Relaxed structures: InGaAsSb

In InGaAsSb, every As atom was replaced by N or P. Each began in the structure of InGaAsSb, and the atoms and the lattice relaxed within its symmetry.

InGaNSb (R3m), relaxed in PBE (VASP):
{"group": "R3m", "cell": {"a": 3.946, "c": 20.011}, "sites": [["Ga", "3a", 0, 0, 0.0223], ["In", "3a", 0, 0, 0.4813], ["N", "3a", 0, 0, 0.1198], ["Sb", "3a", 0, 0, 0.6265]]}

InGaPSb (R3m), held on the lattice of InGaAsSb, relaxed in PBE (VASP):
{"group": "R3m", "cell": {"a": 4.387, "c": 21.475}, "sites": [["Ga", "3a", 0, 0, 0.0073], ["In", "3a", 0, 0, 0.493], ["P", "3a", 0, 0, 0.1202], ["Sb", "3a", 0, 0, 0.6294]]}
